TaZr2Ge6 (C222)

This crystal was derived from TaNb2Ge6 (C222) by replacing Nb by Zr.

How was it computed?
We optimised the atoms and lattice with plane-wave r2SCAN, keeping the symmetry. For comparison we relaxed it with PBEsol.

Computing times, on virtual CPUs of a shared AMD EPYC server
Method | k-points | One run
r2SCAN | 7×7×5 | 84 s on 1 CPU
PBEsol | 7×7×5 | 56 s on 1 CPU
r2SCAN+SOC | 7×7×5 | 1.9 min on 2 CPUs
HSE06 | 7×7×5 | 76 s on 6 CPUs
One run is the wall time to compute the 9-atom cell from scratch, at fixed geometry with those k-points, plus any analysis of its bands, orbitals and charges, which differs between methods.

The resistivity is only the part that phonons cause in a perfect, ordered crystal, by the Boltzmann equation with harmonic phonons and no thermal expansion. In tests, half of 74 compounds measured 1.1 to 2 times r2SCAN's value, or 1.2 to 2.1 times PBEsol's, in part from their defects. A quarter measured more, carbides often several times as much, and a few about a third less than was computed. Spin-orbit coupling is left out, and can matter with Ta: in tests with Ta, W, Re, Ir and Pt, leaving it out put the resistivity 4 to 36% low. The mean over directions is the inverse of the mean conductivity, and is near a polycrystal's value.

Where are the atoms?
data_TaZr2Ge6
_symmetry_space_group_name_H-M 'C222'
_symmetry_Int_Tables_number 21
_cell_length_a 5.068
_cell_length_b 8.836
_cell_length_c 6.961
_cell_angle_alpha 90
_cell_angle_beta 90
_cell_angle_gamma 90
loop_
_atom_site_label
_atom_site_fract_x
_atom_site_fract_y
_atom_site_fract_z
Ge1 0 0.3344 0
Ge2 0.2556 0.0807 0.3279
Zr1 0.25 0.25 0.6663
Ta1 0 0 0

What is known of its stability?
At 0 K, r2SCAN finds no imaginary vibration in a supercell of 72 atoms.

What does the calculation predict?
Property | r2SCAN | PBEsol
Formation energy (eV/atom) | −0.416 | −0.534
Volume per atom (Å³) | 17.32 | 16.95
Resistivity from phonons at 300 K (mean over directions), in μΩ cm | 20.6 | 18.4
Bulk modulus (GPa) | n/a | 138

It has no band gap in r2SCAN, and the states at the Fermi level are mainly Zr d, Ge p and Ta d. It has none in HSE06 either.